Computed properties of MgCaScIn (F-43m)

This crystal was derived from MgLaScIn (F-43m) by replacing La by Ca.

The geometry is from r2SCAN (our DFT code, 500 eV cutoff) under symmetry constraints. Values from the hybrid HSE06 (our DFT code) follow a separate relaxation.

Computing times, on virtual CPUs of a shared AMD EPYC server
Method | k-points | One run
r2SCAN (our DFT code) | 8×8×8 | 29 s on 1 CPU
r2SCAN+rVV10 (VASP) | 8×8×8 | not given
HSE06 (our DFT code) | 7×7×7 | 59 s on 2 CPUs
One run is the wall time to compute the 4-atom cell from scratch, at fixed geometry with those k-points, plus any analysis of its bands, orbitals and charges, which differs between methods.

The plasma energy is the unscreened one, from the bands' slopes on the Fermi surface, which was sampled on a fine grid of its own, and not on the k-mesh. It is not the plasmon's energy, which is shifted by transitions between bands. Among metals that have been measured, Drude fits to optical data mostly come within 10% of such values for simple and noble metals. They are up to about 40% lower for transition metals and their compounds, and lower still for strongly correlated ones. The resistivity is only the part that phonons cause in a perfect, ordered crystal, by the Boltzmann equation with harmonic phonons and no thermal expansion. In tests, half of 74 compounds measured 1.1 to 2 times r2SCAN's value, or 1.2 to 2.1 times PBEsol's, in part from their defects. A quarter measured more, carbides often several times as much, and a few about a third less than was computed. HSE06 tends to make a metal's bands too wide and its moments too large, so a GGA is often nearer to measurement.

Formation energy (eV/atom): r2SCAN gives −0.316, HSE06 gives −0.282
Volume per atom (Å³): r2SCAN gives 25.29, HSE06 gives 25.41
Resistivity from phonons at 300 K (mean over directions), in μΩ cm: r2SCAN gives 25.8
Drude plasma energy (mean over directions), in eV: r2SCAN gives 2.69

It has no band gap in r2SCAN. It has none in HSE06 either.

At 0 K, r2SCAN finds no imaginary vibration in a supercell of 32 atoms.

The crystal is cubic (F-43m). Its primitive cell in JSON:
{"lattice_angstrom": [[0.0, 3.6983, 3.6983], [3.6983, 0.0, 3.6983], [3.6983, 3.6983, 0.0]], "species": ["Mg", "Sc", "In", "Ca"], "fractional": [[0.75, 0.75, 0.75], [0.5, 0.5, 0.5], [0.25, 0.25, 0.25], [0.0, 0.0, 0.0]]}